Relaxed structures: PtNi3CuAl3

In PtNi3CuAl3, one Pt atom in 4 was replaced by Fe, Pd or Ag. All runs used one cell of 32 atoms, in which the atoms and the lattice relaxed.

PtNi3CuAl3 (P4mm), relaxed in r2SCAN:
{"group": "P4mm", "cell": {"a": 2.885, "c": 11.667}, "sites": [["Al", "1a", 0, 0, 0.3751], ["Al", "1a", 0, 0, 0.6196], ["Al", "1a", 0, 0, 0.8637], ["Cu", "1a", 0, 0, 0.1435], ["Ni", "1b", 0.5, 0.5, 0.2615], ["Ni", "1b", 0.5, 0.5, 0.4978], ["Ni", "1b", 0.5, 0.5, 0.74], ["Pt", "1b", 0.5, 0.5, 0.9988]]}

PtNi3CuAl3 (P4mm), relaxed in PBEsol:
{"group": "P4mm", "cell": {"a": 2.883, "c": 11.626}, "sites": [["Al", "1a", 0, 0, 0.3743], ["Al", "1a", 0, 0, 0.6196], ["Al", "1a", 0, 0, 0.8644], ["Cu", "1a", 0, 0, 0.1433], ["Ni", "1b", 0.5, 0.5, 0.2604], ["Ni", "1b", 0.5, 0.5, 0.4975], ["Ni", "1b", 0.5, 0.5, 0.7406], ["Pt", "1b", 0.5, 0.5, 0.9999]]}

PtNi3CuAl3 (P4mm), relaxed in r2SCAN+rVV10:
{"group": "P4mm", "cell": {"a": 2.878, "c": 11.628}, "sites": [["Al", "1b", 0.5, 0.5, 0.3748], ["Al", "1b", 0.5, 0.5, 0.6196], ["Al", "1b", 0.5, 0.5, 0.8639], ["Cu", "1b", 0.5, 0.5, 0.1435], ["Ni", "1a", 0, 0, 0.2608], ["Ni", "1a", 0, 0, 0.4976], ["Ni", "1a", 0, 0, 0.7403], ["Pt", "1a", 0, 0, 0.9994]]}

PtNi3CuAl3 (P4mm), relaxed in HSE06:
{"group": "P4mm", "cell": {"a": 2.885, "c": 11.718}, "sites": [["Al", "1a", 0, 0, 0.3759], ["Al", "1a", 0, 0, 0.6197], ["Al", "1a", 0, 0, 0.863], ["Cu", "1a", 0, 0, 0.1427], ["Ni", "1b", 0.5, 0.5, 0.2647], ["Ni", "1b", 0.5, 0.5, 0.4981], ["Ni", "1b", 0.5, 0.5, 0.7395], ["Pt", "1b", 0.5, 0.5, 0.9966]]}

Fe substituting for Pt in PtNi3CuAl3 (P4mm), 1 in 4, spin-polarized, relaxed in r2SCAN:
{"group": "I4mm", "cell": {"a": 5.742, "c": 23.417}, "sites": [["Al", "8c", 0.2471, 0.2471, 0.318], ["Al", "8c", 0.2496, 0.2496, 0.9403], ["Al", "8c", 0.2499, 0.2499, 0.5626], ["Cu", "8c", 0.2468, 0.2468, 0.1792], ["Fe", "2a", 0, 0, 0.2442], ["Ni", "2a", 0, 0, 0.0011], ["Ni", "2a", 0, 0, 0.119], ["Ni", "2a", 0, 0, 0.3796], ["Ni", "2a", 0, 0, 0.5006], ["Ni", "2a", 0, 0, 0.6199], ["Ni", "2a", 0, 0, 0.8795], ["Ni", "4b", 0, 0.5, 0.0014], ["Ni", "4b", 0, 0.5, 0.1198], ["Ni", "4b", 0, 0.5, 0.3804], ["Pt", "2a", 0, 0, 0.7502], ["Pt", "4b", 0, 0.5, 0.2513]]}

Fe substituting for Pt in PtNi3CuAl3 (P4mm), 1 in 4, spin-polarized, relaxed in PBEsol:
{"group": "I4mm", "cell": {"a": 5.758, "c": 23.106}, "sites": [["Al", "8c", 0.2458, 0.2458, 0.3164], ["Al", "8c", 0.2491, 0.2491, 0.5635], ["Al", "8c", 0.2493, 0.2493, 0.9399], ["Cu", "8c", 0.2437, 0.2437, 0.1801], ["Fe", "2a", 0, 0, 0.2461], ["Ni", "2a", 0, 0, 0.0014], ["Ni", "2a", 0, 0, 0.1196], ["Ni", "2a", 0, 0, 0.3789], ["Ni", "2a", 0, 0, 0.5006], ["Ni", "2a", 0, 0, 0.622], ["Ni", "2a", 0, 0, 0.878], ["Ni", "4b", 0, 0.5, 0.0017], ["Ni", "4b", 0, 0.5, 0.121], ["Ni", "4b", 0, 0.5, 0.3793], ["Pt", "2a", 0, 0, 0.7491], ["Pt", "4b", 0, 0.5, 0.2504]]}

Fe substituting for Pt in PtNi3CuAl3 (P4mm), 1 in 4, spin-polarized, relaxed in r2SCAN+rVV10:
{"group": "I4mm", "cell": {"a": 5.73, "c": 23.328}, "sites": [["Al", "8c", 0.247, 0.247, 0.3178], ["Al", "8c", 0.2496, 0.2496, 0.9403], ["Al", "8c", 0.2497, 0.2497, 0.5627], ["Cu", "8c", 0.2464, 0.2464, 0.1792], ["Fe", "2a", 0, 0, 0.2442], ["Ni", "2a", 0, 0, 0.0012], ["Ni", "2a", 0, 0, 0.1191], ["Ni", "2a", 0, 0, 0.3796], ["Ni", "2a", 0, 0, 0.5006], ["Ni", "2a", 0, 0, 0.6204], ["Ni", "2a", 0, 0, 0.8793], ["Ni", "4b", 0, 0.5, 0.0015], ["Ni", "4b", 0, 0.5, 0.1201], ["Ni", "4b", 0, 0.5, 0.3802], ["Pt", "2a", 0, 0, 0.7498], ["Pt", "4b", 0, 0.5, 0.2509]]}

Fe substituting for Pt in PtNi3CuAl3 (P4mm), 1 in 4, spin-polarized, relaxed in HSE06:
{"group": "I4mm", "cell": {"a": 5.736, "c": 23.667}, "sites": [["Al", "8c", 0.2477, 0.2477, 0.3193], ["Al", "8c", 0.2495, 0.2495, 0.0618], ["Al", "8c", 0.2499, 0.2499, 0.9404], ["Cu", "8c", 0.2498, 0.2498, 0.1791], ["Fe", "2a", 0, 0, 0.245], ["Ni", "2a", 0, 0, 0.0006], ["Ni", "2a", 0, 0, 0.1173], ["Ni", "2a", 0, 0, 0.3804], ["Ni", "2a", 0, 0, 0.5003], ["Ni", "2a", 0, 0, 0.6169], ["Ni", "2a", 0, 0, 0.8808], ["Ni", "4b", 0, 0.5, 0.001], ["Ni", "4b", 0, 0.5, 0.1176], ["Ni", "4b", 0, 0.5, 0.3812], ["Pt", "2a", 0, 0, 0.7523], ["Pt", "4b", 0, 0.5, 0.2524]]}

Pd substituting for Pt in PtNi3CuAl3 (P4mm), 1 in 4, relaxed in r2SCAN:
{"group": "I4mm", "cell": {"a": 5.772, "c": 23.301}, "sites": [["Al", "8c", 0.2497, 0.2497, 0.318], ["Al", "8c", 0.2499, 0.2499, 0.0625], ["Al", "8c", 0.25, 0.25, 0.4401], ["Cu", "8c", 0.2498, 0.2498, 0.1785], ["Ni", "2a", 0, 0, 0.0011], ["Ni", "2a", 0, 0, 0.1192], ["Ni", "2a", 0, 0, 0.3797], ["Ni", "2a", 0, 0, 0.501], ["Ni", "2a", 0, 0, 0.6192], ["Ni", "2a", 0, 0, 0.8801], ["Ni", "4b", 0, 0.5, 0.0011], ["Ni", "4b", 0, 0.5, 0.1197], ["Ni", "4b", 0, 0.5, 0.3798], ["Pd", "2a", 0, 0, 0.2501], ["Pt", "2a", 0, 0, 0.7504], ["Pt", "4b", 0, 0.5, 0.2508]]}

Pd substituting for Pt in PtNi3CuAl3 (P4mm), 1 in 4, relaxed in PBEsol:
{"group": "I4mm", "cell": {"a": 5.768, "c": 23.211}, "sites": [["Al", "8c", 0.2497, 0.2497, 0.3176], ["Al", "8c", 0.25, 0.25, 0.5629], ["Al", "8c", 0.25, 0.25, 0.9401], ["Cu", "8c", 0.2495, 0.2495, 0.1786], ["Ni", "2a", 0, 0, 0.0013], ["Ni", "2a", 0, 0, 0.1197], ["Ni", "2a", 0, 0, 0.3794], ["Ni", "2a", 0, 0, 0.5012], ["Ni", "2a", 0, 0, 0.6199], ["Ni", "2a", 0, 0, 0.8797], ["Ni", "4b", 0, 0.5, 0.0013], ["Ni", "4b", 0, 0.5, 0.1202], ["Ni", "4b", 0, 0.5, 0.3795], ["Pd", "2a", 0, 0, 0.2498], ["Pt", "2a", 0, 0, 0.7498], ["Pt", "4b", 0, 0.5, 0.2501]]}

Pd substituting for Pt in PtNi3CuAl3 (P4mm), 1 in 4, relaxed in r2SCAN+rVV10:
{"group": "I4mm", "cell": {"a": 5.757, "c": 23.224}, "sites": [["Al", "8c", 0.2497, 0.2497, 0.3179], ["Al", "8c", 0.25, 0.25, 0.4401], ["Al", "8c", 0.25, 0.25, 0.0627], ["Cu", "8c", 0.2496, 0.2496, 0.1785], ["Ni", "2a", 0, 0, 0.0012], ["Ni", "2a", 0, 0, 0.1195], ["Ni", "2a", 0, 0, 0.3795], ["Ni", "2a", 0, 0, 0.5011], ["Ni", "2a", 0, 0, 0.6196], ["Ni", "2a", 0, 0, 0.8799], ["Ni", "4b", 0, 0.5, 0.0012], ["Ni", "4b", 0, 0.5, 0.12], ["Ni", "4b", 0, 0.5, 0.3796], ["Pd", "2a", 0, 0, 0.2498], ["Pt", "2a", 0, 0, 0.75], ["Pt", "4b", 0, 0.5, 0.2504]]}

Pd substituting for Pt in PtNi3CuAl3 (P4mm), 1 in 4, relaxed in HSE06:
{"group": "I4mm", "cell": {"a": 5.773, "c": 23.407}, "sites": [["Al", "8c", 0.2498, 0.2498, 0.3184], ["Al", "8c", 0.2498, 0.2498, 0.0621], ["Al", "8c", 0.2499, 0.2499, 0.4401], ["Cu", "8c", 0.2497, 0.2497, 0.6789], ["Ni", "2a", 0, 0, 0.0009], ["Ni", "2a", 0, 0, 0.1177], ["Ni", "2a", 0, 0, 0.38], ["Ni", "2a", 0, 0, 0.5008], ["Ni", "2a", 0, 0, 0.6174], ["Ni", "2a", 0, 0, 0.8805], ["Ni", "4b", 0, 0.5, 0.0009], ["Ni", "4b", 0, 0.5, 0.118], ["Ni", "4b", 0, 0.5, 0.3801], ["Pd", "2a", 0, 0, 0.2511], ["Pt", "2a", 0, 0, 0.7516], ["Pt", "4b", 0, 0.5, 0.252]]}

Ag substituting for Pt in PtNi3CuAl3 (P4mm), 1 in 4, relaxed in r2SCAN:
{"group": "I4mm", "cell": {"a": 5.754, "c": 23.608}, "sites": [["Ag", "2a", 0, 0, 0.2424], ["Al", "8c", 0.2484, 0.2484, 0.0618], ["Al", "8c", 0.2493, 0.2493, 0.8201], ["Al", "8c", 0.2496, 0.2496, 0.4407], ["Cu", "8c", 0.2413, 0.2413, 0.6774], ["Ni", "2a", 0, 0, 0.0009], ["Ni", "2a", 0, 0, 0.1197], ["Ni", "2a", 0, 0, 0.3805], ["Ni", "2a", 0, 0, 0.5008], ["Ni", "2a", 0, 0, 0.6155], ["Ni", "2a", 0, 0, 0.8818], ["Ni", "4b", 0, 0.5, 0.0009], ["Ni", "4b", 0, 0.5, 0.1185], ["Ni", "4b", 0, 0.5, 0.381], ["Pt", "2a", 0, 0, 0.7527], ["Pt", "4b", 0, 0.5, 0.2522]]}

Ag substituting for Pt in PtNi3CuAl3 (P4mm), 1 in 4, relaxed in PBEsol:
{"group": "I4mm", "cell": {"a": 5.757, "c": 23.461}, "sites": [["Ag", "2a", 0, 0, 0.2428], ["Al", "8c", 0.2485, 0.2485, 0.0623], ["Al", "8c", 0.2495, 0.2495, 0.8195], ["Al", "8c", 0.2497, 0.2497, 0.4406], ["Cu", "8c", 0.2421, 0.2421, 0.6777], ["Ni", "2a", 0, 0, 0.0011], ["Ni", "2a", 0, 0, 0.1203], ["Ni", "2a", 0, 0, 0.3801], ["Ni", "2a", 0, 0, 0.501], ["Ni", "2a", 0, 0, 0.6163], ["Ni", "2a", 0, 0, 0.8813], ["Ni", "4b", 0, 0.5, 0.0011], ["Ni", "4b", 0, 0.5, 0.1192], ["Ni", "4b", 0, 0.5, 0.3805], ["Pt", "2a", 0, 0, 0.7521], ["Pt", "4b", 0, 0.5, 0.2514]]}

Ag substituting for Pt in PtNi3CuAl3 (P4mm), 1 in 4, relaxed in r2SCAN+rVV10:
{"group": "I4mm", "cell": {"a": 5.743, "c": 23.502}, "sites": [["Ag", "2a", 0, 0, 0.2426], ["Al", "8c", 0.2485, 0.2485, 0.062], ["Al", "8c", 0.2493, 0.2493, 0.8199], ["Al", "8c", 0.2496, 0.2496, 0.4407], ["Cu", "8c", 0.242, 0.242, 0.6775], ["Ni", "2a", 0, 0, 0.001], ["Ni", "2a", 0, 0, 0.1199], ["Ni", "2a", 0, 0, 0.3803], ["Ni", "2a", 0, 0, 0.5009], ["Ni", "2a", 0, 0, 0.616], ["Ni", "2a", 0, 0, 0.8816], ["Ni", "4b", 0, 0.5, 0.0011], ["Ni", "4b", 0, 0.5, 0.1189], ["Ni", "4b", 0, 0.5, 0.3808], ["Pt", "2a", 0, 0, 0.7522], ["Pt", "4b", 0, 0.5, 0.2517]]}

Ag substituting for Pt in PtNi3CuAl3 (P4mm), 1 in 4, relaxed in HSE06:
{"group": "I4mm", "cell": {"a": 5.756, "c": 23.739}, "sites": [["Ag", "2a", 0, 0, 0.2426], ["Al", "8c", 0.2482, 0.2482, 0.0613], ["Al", "8c", 0.249, 0.249, 0.8208], ["Al", "8c", 0.2494, 0.2494, 0.4407], ["Cu", "8c", 0.2402, 0.2402, 0.6777], ["Ni", "2a", 0, 0, 0.0008], ["Ni", "2a", 0, 0, 0.118], ["Ni", "2a", 0, 0, 0.3808], ["Ni", "2a", 0, 0, 0.5004], ["Ni", "2a", 0, 0, 0.6135], ["Ni", "2a", 0, 0, 0.8827], ["Ni", "4b", 0, 0.5, 0.0007], ["Ni", "4b", 0, 0.5, 0.1165], ["Ni", "4b", 0, 0.5, 0.3816], ["Pt", "2a", 0, 0, 0.754], ["Pt", "4b", 0, 0.5, 0.2536]]}
